Crystal record: InVTe2Se2 (P-6m2)

This crystal was derived from InVS2Se2 (P-6m2; itself made from WSe2 by substitution) by replacing S by Te.

PBE+D3(BJ): plane-wave DFT (VASP), gave the structure

Computing times, on virtual CPUs of a shared server
Method | k-points | One run
PBE+D3(BJ) (VASP) | 11×11×3 | 3.7 min on 2 CPUs
One run is the wall time to compute the 6-atom cell from scratch, at fixed geometry with those k-points, plus any analysis of its bands, orbitals and charges, which differs between methods.

A machine-learned potential finds that this structure, once disturbed, distorts and gains at least 62 meV per atom. The density of states is a broadened average over interpolated bands, and can be 20% or more from the value at the Fermi level itself. The spins were started parallel, and another order may lie lower.

The crystal is hexagonal (P-6m2). Its primitive cell in POSCAR format:
InVTe2Se2
1.0
3.713 0 0
-1.8565 3.2156 0
0 0 12.0032
Te V Se In
2 1 2 1
Direct
0.6667 0.3333 0.1391
0.6667 0.3333 0.8609
0.3333 0.6667 0
0.3333 0.6667 0.644
0.3333 0.6667 0.356
0.6667 0.3333 0.5

Method | Formation energy (eV/atom) | Spin moment per atom (μB) | Volume per atom (Å³) | Density of states at E_F (states/eV per atom)
PBE+D3(BJ) | −0.201 | 0.20 | 23.89 | 0.65

It has no band gap in PBE+D3(BJ), and the states at the Fermi level are mainly Se p and V d.